Relaxed structures: Mg3Zn5O8

In Mg3Zn5O8, every Zn atom was replaced by Co, Cu or Cd. Each began in the structure of Mg3Zn5O8, and the atoms and the lattice relaxed within its symmetry.

Mg3Cu5O8 (Pm), spin-polarized, relaxed in PBEsol (VASP):
{"group": "Pm", "cell": {"a": 7.353, "b": 3.247, "c": 7.622, "beta": 92.12}, "sites": [["Cu", "1a", 0.4368, 0, 0.0869], ["Cu", "1a", 0.8073, 0, 0.1579], ["Cu", "1a", 0.9131, 0, 0.5931], ["Cu", "1b", 0.0888, 0.5, 0.9308], ["Cu", "1b", 0.6727, 0.5, 0.8091], ["Mg", "1a", 0.3253, 0, 0.6757], ["Mg", "1b", 0.1535, 0.5, 0.3319], ["Mg", "1b", 0.5869, 0.5, 0.4147], ["O", "1a", 0.1476, 0, 0.4754], ["O", "1a", 0.2254, 0, 0.9159], ["O", "1a", 0.6515, 0, 0.9481], ["O", "1a", 0.7341, 0, 0.3988], ["O", "1b", 0.397, 0.5, 0.224], ["O", "1b", 0.4666, 0.5, 0.6404], ["O", "1b", 0.9181, 0.5, 0.7324], ["O", "1b", 0.9541, 0.5, 0.1437]]}

Mg3Cd5O8 (Pm), relaxed in PBEsol (VASP):
{"group": "Pm", "cell": {"a": 8.21, "b": 3.451, "c": 8.216, "beta": 94.93}, "sites": [["Cd", "1a", 0.4143, 0, 0.0914], ["Cd", "1a", 0.8381, 0, 0.1798], ["Cd", "1a", 0.9222, 0, 0.5702], ["Cd", "1b", 0.0893, 0.5, 0.9215], ["Cd", "1b", 0.6515, 0.5, 0.8194], ["Mg", "1a", 0.3327, 0, 0.6536], ["Mg", "1b", 0.1791, 0.5, 0.3461], ["Mg", "1b", 0.5738, 0.5, 0.4196], ["O", "1a", 0.1592, 0, 0.4676], ["O", "1a", 0.2424, 0, 0.8686], ["O", "1a", 0.6461, 0, 0.9801], ["O", "1a", 0.6955, 0, 0.399], ["O", "1b", 0.0015, 0.5, 0.1663], ["O", "1b", 0.3892, 0.5, 0.2491], ["O", "1b", 0.4528, 0.5, 0.621], ["O", "1b", 0.8912, 0.5, 0.7255]]}

Mg3Cd5O8 (Pm), held on the lattice of Mg3Zn5O8, relaxed in PBEsol (VASP):
{"group": "Pm", "cell": {"a": 7.639, "b": 3.262, "c": 7.64, "beta": 94.74}, "sites": [["Cd", "1a", 0.3902, 0, 0.0875], ["Cd", "1a", 0.8687, 0, 0.1884], ["Cd", "1a", 0.9357, 0, 0.5807], ["Cd", "1b", 0.0478, 0.5, 0.896], ["Cd", "1b", 0.6021, 0.5, 0.8428], ["Mg", "1a", 0.332, 0, 0.6489], ["Mg", "1b", 0.2119, 0.5, 0.3546], ["Mg", "1b", 0.6051, 0.5, 0.4334], ["O", "1a", 0.1619, 0, 0.458], ["O", "1a", 0.2218, 0, 0.856], ["O", "1a", 0.6554, 0, 0.0026], ["O", "1a", 0.7116, 0, 0.3985], ["O", "1b", 0.0406, 0.5, 0.1642], ["O", "1b", 0.4233, 0.5, 0.2516], ["O", "1b", 0.4398, 0.5, 0.6072], ["O", "1b", 0.8308, 0.5, 0.7083]]}
